Relaxed structures: Ba2CaMoO6

In Ba2CaMoO6, one O atom in 18 (4-fold site) was replaced by F or S. All runs used one cell of 30 atoms, in which the atoms and the lattice relaxed.

Ba2CaMoO6 (C2/m), relaxed in r2SCAN:
{"group": "C2/m", "cell": {"a": 10.264, "b": 5.922, "c": 5.954, "beta": 125.35}, "sites": [["Ba", "4i", 0.2497, 0, 0.7486], ["Ca", "2a", 0, 0, 0], ["Mo", "2d", 0, 0.5, 0.5], ["O", "4i", 0.2279, 0.5, 0.7671], ["O", "8j", 0.0203, 0.2708, 0.2931]]}

Ba2CaMoO6 (C2/m), relaxed in r2SCAN+D3(BJ)-ATM:
{"group": "C2/m", "cell": {"a": 10.239, "b": 5.907, "c": 5.94, "beta": 125.36}, "sites": [["Ba", "4i", 0.2498, 0, 0.7488], ["Ca", "2a", 0, 0, 0], ["Mo", "2d", 0, 0.5, 0.5], ["O", "4i", 0.2282, 0.5, 0.7668], ["O", "8j", 0.0199, 0.2705, 0.2924]]}

F substituting for O (4-fold site) in Ba2CaMoO6 (C2/m), 1 in 18, relaxed in r2SCAN:
30
Lattice="-3.4326 0.0275 4.8309 6.8674 -0.0068 4.8858 -5.1799 8.9342 0.0019" pbc="T T T"
O -0.871 4.241 1.214
Ba -3.493 5.936 1.203
O -0.963 1.502 1.416
Mo -1.723 2.986 2.42
Mo 3.376 0.162 2.516
O 2.728 1.619 3.36
O -2.484 4.467 3.427
O -2.572 1.735 3.624
O -0.162 3.009 3.566
O -5.331 6.015 3.568
O -2.572 7.751 3.617
Ba -5.28 8.943 3.612
Ba 0.009 5.929 3.696
Ca -3.418 5.976 4.8
Ca 1.678 2.979 4.91
Ca 1.684 8.917 4.894
O 0.927 1.053 5.965
Ba -1.803 3.092 6.012
O 0.831 7.189 6.095
O -6.675 8.886 6.116
Ba 3.491 0.01 6.163
O 3.576 2.939 6.17
O -1.598 5.951 6.167
O 0.7 4.446 6.345
F -4.42 7.31 6.288
Mo -0.032 5.957 7.314
O 1.564 0.023 8.342
O -0.774 7.464 8.294
O -0.907 4.757 8.547
Ba 1.774 3.077 8.563

F substituting for O (4-fold site) in Ba2CaMoO6 (C2/m), 1 in 18, relaxed in PBEsol:
30
Lattice="-3.4013 0.0265 4.7877 6.8403 -0.0086 4.8674 -5.1514 8.8616 -0.0128" pbc="T T T"
O -0.838 4.17 1.164
Ba -3.479 5.881 1.184
O -0.982 1.445 1.431
Mo -1.708 2.965 2.398
Mo 3.37 0.166 2.497
O 2.764 1.671 3.291
O -2.437 4.48 3.369
O -0.146 2.982 3.539
O -5.286 5.958 3.528
O -2.579 1.765 3.632
O -2.588 7.753 3.634
Ba -5.241 8.867 3.564
O 2.489 4.732 3.741
Ba 0.021 5.868 3.677
Ca -3.389 5.941 4.759
Ca 1.681 2.941 4.877
Ca 1.687 8.84 4.859
O 0.972 0.984 5.875
Ba -1.783 3.07 5.957
O 0.87 7.079 6.01
O -6.627 8.816 6.049
Ba 3.494 0.011 6.123
O 3.563 2.916 6.134
O -1.583 5.899 6.12
O 0.68 4.354 6.332
F -4.432 7.189 6.289
Mo -0.015 5.9 7.261
O -0.719 7.447 8.197
O 1.585 0.02 8.282
Ba 1.792 3.052 8.505

S substituting for O (4-fold site) in Ba2CaMoO6 (C2/m), 1 in 18, relaxed in r2SCAN:
30
Lattice="-3.5251 0.1297 4.9409 6.847 -0.0193 4.8515 -5.3149 9.1564 0.1899" pbc="T T T"
Ba -3.591 6.081 1.27
O -0.756 4.28 1.375
O -0.916 1.627 1.455
Mo -1.746 3.075 2.454
Mo 3.23 0.202 2.634
O -2.6 4.513 3.427
O -2.711 1.737 3.499
O -2.903 7.857 3.559
Ba -0.161 0.087 3.668
O 2.338 1.44 3.691
O 4.737 0.096 3.809
O -0.36 3.053 3.778
O -5.552 5.996 3.802
Ba -0.027 5.974 3.811
Ca 6.83 -0.01 4.85
Ca -3.469 6.023 4.843
Ca 1.578 3.104 5.034
O 3.629 3.094 6.065
O -1.541 6.102 6.131
Ba 3.49 0.123 6.19
O -1.621 0.366 6.187
Ba -1.826 3.159 6.2
O 0.725 4.76 6.381
S -4.446 7.798 6.38
O 0.74 7.529 6.476
O 0.665 1.653 6.561
Mo -0.164 6.144 7.447
O -1.136 4.825 8.483
O -1.042 7.544 8.545
Ba 1.605 3.162 8.645

S substituting for O (4-fold site) in Ba2CaMoO6 (C2/m), 1 in 18, relaxed in PBEsol:
30
Lattice="-3.5055 0.1278 4.9129 6.7894 -0.0279 4.8102 -5.2825 9.0845 0.1893" pbc="T T T"
Ba -3.558 6.059 1.257
O -0.711 4.254 1.392
O -0.869 1.6 1.484
Mo -1.737 3.05 2.441
Mo 3.194 0.194 2.602
O -2.638 4.492 3.356
O -2.739 1.727 3.463
O -2.958 7.784 3.486
O 2.244 1.42 3.623
Ba -0.166 0.066 3.667
O 4.656 0.094 3.822
O -0.405 3.047 3.815
Ba -0.023 5.886 3.774
O -5.562 5.946 3.859
Ca 6.767 -0.02 4.81
Ca -3.452 5.978 4.809
Ca 1.565 3.072 4.999
O 3.634 3.033 5.951
O -1.508 6.044 6.037
O -1.57 0.358 6.063
Ba 3.468 0.128 6.157
Ba -1.821 3.119 6.172
O 0.766 4.725 6.358
S -4.39 7.732 6.371
O 0.677 1.652 6.544
O 0.757 7.477 6.467
Mo -0.174 6.087 7.394
O -1.176 4.754 8.383
O -1.09 7.472 8.471
Ba 1.591 3.142 8.583

S substituting for O (4-fold site) in Ba2CaMoO6 (C2/m), 1 in 18, relaxed in r2SCAN+D3(BJ)-ATM:
30
Lattice="-3.5132 0.1309 4.9278 6.8253 -0.0154 4.8395 -5.2957 9.1266 0.1934" pbc="T T T"
Ba -3.581 6.057 1.272
O -0.916 1.627 1.437
O -0.745 4.278 1.384
Mo -1.739 3.067 2.449
Mo 3.223 0.198 2.627
O -2.587 4.498 3.432
O -2.708 1.728 3.483
O -2.901 7.824 3.542
Ba -0.16 0.092 3.651
O 2.343 1.434 3.697
O 4.728 0.069 3.8
O -0.355 3.028 3.771
O -5.534 5.964 3.8
Ba -0.031 5.969 3.802
Ca 6.812 -0.009 4.836
Ca -3.457 6.006 4.833
Ca 1.573 3.097 5.022
O 3.617 3.107 6.05
O -1.537 6.108 6.115
Ba 3.475 0.123 6.174
O -1.616 0.384 6.171
Ba -1.817 3.155 6.185
O 0.715 4.748 6.361
S -4.438 7.778 6.355
O 0.752 7.512 6.473
O 0.678 1.651 6.553
Mo -0.163 6.129 7.433
O -1.142 4.812 8.456
O -1.035 7.526 8.535
Ba 1.604 3.153 8.626
